Crystal record: Ba2Hg2AsSbF2 (P4mm)

Ba2Hg2AsSbF2 was derived from Ba2Zn2AsSbF2 (P4mm) by replacing Zn by Hg.

We optimised the atoms and lattice with plane-wave PBEsol in VASP, keeping the symmetry. For comparison we relaxed it with the machine-learned potential PET-MAD-S 1.6 and r2SCAN (GPAW).

Computing times, on virtual CPUs of a shared AMD EPYC server
Method | k-points | One run
PBEsol (VASP) | 6×6×3 | not given
MGGAC (VASP) | 6×6×3 | not given
r2SCAN (GPAW) | 6×6×3 | 8.1 min on 8 CPUs
HSE06 (VASP) | 4×4×2 | not given
PET-MAD-S 1.6 | n/a | under 1 s on 1 CPU
One run is the wall time to compute the 8-atom cell from scratch, at fixed geometry with those k-points, plus any analysis of its bands, orbitals and charges, which differs between methods.

Formation energy (eV/atom): PBEsol gives −1.755, PET-MAD-S 1.6 gives −1.885, r2SCAN gives −1.887
Volume per atom (Å³): PBEsol gives 23.67, PET-MAD-S 1.6 gives 24.91, r2SCAN gives 25.02
Highest TO phonon at Γ (cm⁻¹): PBEsol gives 225, PET-MAD-S 1.6 gives 224

It has no band gap in PBEsol. The hybrid CAM-B3LYP in the program VASP has no result, as it ends with partly filled bands, in which exact exchange at long range can trap a run.

At 0 K, PBEsol finds it unstable against strain.

Tetragonal, P4mm (No. 99), with a = 4.532 Å, c = 9.220 Å
F 2c (0, 1/2, 0.161)
Hg 2c (0, 1/2, 0.679)
As 1b (1/2, 1/2, 0.860)
Sb 1a (0, 0, 0.481)
Ba 1a (0, 0, 0.009), 1b (1/2, 1/2, 0.307)

Ba has 4 F at 2.63 to 2.67 Å.